Na3SeO4F (P-43m)

The starting structure is a calculated one, made by putting other elements into a structure from the Materials Project or the Crystallography Open Database and relaxing it with the learned potential PET-OMat.

VASP relaxed the cell in HSE06, with PBE PAW potentials (O, F, Na_pv, Se), a 520 eV cutoff, Gaussian smearing of 0.02 eV, 25% exact exchange screened at 0.2 1/Å, and energies, forces and stresses corrected to twice the k-points along each axis by r2SCAN's change. A copy was also relaxed with r2SCAN (VASP) and the machine-learned potential SevenNet-0.

Computing times, on virtual CPUs of a shared Intel Xeon server
Method | k-points | One run
HSE06 (VASP) | 5×5×5 | not given
r2SCAN (VASP) | 6×6×6 | not given
MS2 (GPAW) | 6×6×6 | 5.6 min on 2 CPUs
TASK (VASP) | 6×6×6 | not given
B3PW91 (VASP) | 3×3×3 | not given
HSE06+BSE (VASP) | 5×5×5 | not given
SevenNet-0 | n/a | under 1 s on 1 CPU
One run is the wall time to compute the 9-atom cell from scratch, at fixed geometry with those k-points, plus any analysis of its bands, orbitals and charges, which differs between methods. Semilocal runs correct the energies, forces and stresses of HSE06 (VASP) for a coarse k-mesh, and a single run's time leaves them out. The time of a method with +BSE in its name includes its semilocal bands and screening, but not the run whose gap it borrows.

Property | Method and value
Band gap (eV) | HSE06 gives 6.18, r2SCAN gives 4.82
Formation energy (eV/atom) | HSE06 gives −1.700, r2SCAN gives −1.808, SevenNet-0 gives −1.654
Volume per atom (Å³) | HSE06 gives 14.22, r2SCAN gives 13.79, SevenNet-0 gives 14.60
Bulk modulus (GPa) | SevenNet-0 gives 39
Harmonic-mean electron mass (m_e) | r2SCAN gives 0.577
Shear modulus (GPa) | SevenNet-0 gives 13

In HSE06 the gap is indirect. TASK in the program VASP disagrees on the harmonic-mean electron mass, giving 0.961 m_e. TASK in the program GPAW has no result, as it didn't converge within the allowed steps. Excitons were added by the Bethe-Salpeter equation (HSE06+BSE, in VASP), on PBEsol bands moved rigidly to the gap of HSE06. In tests, such excitons' binding energies lay up to 35% above those of published calculations. The ions are held still. In a polar crystal their screening weakens the real binding, at times severalfold if it is well under 1 eV. The equation's k-mesh and limited bands can put its refractive index 5% off, or 10% near the absorption edge. HSE06's gap is often 1 to 3 eV too narrow in a wide-gap crystal, and about 1 eV in a thin film, which puts the excitons too low by as much, and an index up to 15% too high. In HSE06+BSE, the lowest direct exciton's binding energy is 2.63 eV, the lowest bright exciton's energy is 5.05 eV and the mean refractive index at 589 nm is 1.63. The binding energy counts from the smallest direct gap, and that exciton is dark or weak.

At 0 K, PBEsol in the program VASP finds no imaginary vibration at the zone centre.

data_Na3SeO4F
_symmetry_space_group_name_H-M 'P-43m'
_symmetry_Int_Tables_number 215
_cell_length_a 5.04
_cell_length_b 5.04
_cell_length_c 5.04
_cell_angle_alpha 90
_cell_angle_beta 90
_cell_angle_gamma 90
loop_
_atom_site_label
_atom_site_fract_x
_atom_site_fract_y
_atom_site_fract_z
O1 0.188 0.188 0.188
F1 0.5 0.5 0.5
Na1 0 0.5 0.5
Se1 0 0 0